Relaxed structures: SrIrSi

In SrIrSi, a fraction x of the Ir atoms was replaced by Pt. Every composition used one cell of 12 atoms with 4 of these sites, and the atoms and the lattice relaxed.

SrIrSi (P4/nmm), relaxed in r2SCAN (VASP):
{"group": "P4/nmm", "origin": 2, "cell": {"a": 4.102, "c": 8.786}, "sites": [["Ir", "2a", 0.25, 0.75, 0], ["Si", "2c", 0.25, 0.25, 0.1403], ["Sr", "2c", 0.25, 0.25, 0.6949]]}

SrIrSi (P4/nmm), relaxed in PBEsol (VASP):
{"group": "P4/nmm", "origin": 2, "cell": {"a": 4.086, "c": 8.303}, "sites": [["Ir", "2a", 0.25, 0.75, 0], ["Si", "2c", 0.25, 0.25, 0.8491], ["Sr", "2c", 0.25, 0.25, 0.3144]]}

Sr4Ir3PtSi4 (I-42m), relaxed in PBEsol (VASP):
{"group": "I-42m", "cell": {"a": 5.733, "c": 16.926}, "sites": [["Ir", "2b", 0, 0, 0.5], ["Ir", "4c", 0, 0.5, 0], ["Pt", "2a", 0, 0, 0], ["Si", "8i", 0.2445, 0.2445, 0.5772], ["Sr", "8i", 0.2477, 0.2477, 0.8424]]}

Sr2IrPtSi2 (P-4m2), relaxed in PBEsol (VASP):
{"group": "P-4m2", "cell": {"a": 4.024, "c": 8.53}, "sites": [["Ir", "1b", 0.5, 0.5, 0], ["Pt", "1a", 0, 0, 0], ["Si", "2g", 0, 0.5, 0.8404], ["Sr", "2g", 0, 0.5, 0.3176]]}

Sr4IrPt3Si4 (I-42m), relaxed in PBEsol (VASP):
{"group": "I-42m", "cell": {"a": 5.741, "c": 16.666}, "sites": [["Ir", "2b", 0, 0, 0.5], ["Pt", "2a", 0, 0, 0], ["Pt", "4c", 0, 0.5, 0], ["Si", "8i", 0.2455, 0.2455, 0.4177], ["Sr", "8i", 0.2474, 0.2474, 0.1599]]}

SrPtSi (P4/nmm), relaxed in r2SCAN (VASP):
{"group": "P4/nmm", "origin": 2, "cell": {"a": 4.197, "c": 8.512}, "sites": [["Pt", "2a", 0.25, 0.75, 0], ["Si", "2c", 0.25, 0.25, 0.8497], ["Sr", "2c", 0.25, 0.25, 0.3083]]}

SrPtSi (P4/nmm), relaxed in PBEsol (VASP):
{"group": "P4/nmm", "origin": 2, "cell": {"a": 4.142, "c": 8.012}, "sites": [["Pt", "2a", 0.25, 0.75, 0], ["Si", "2c", 0.25, 0.25, 0.1676], ["Sr", "2c", 0.25, 0.25, 0.6778]]}
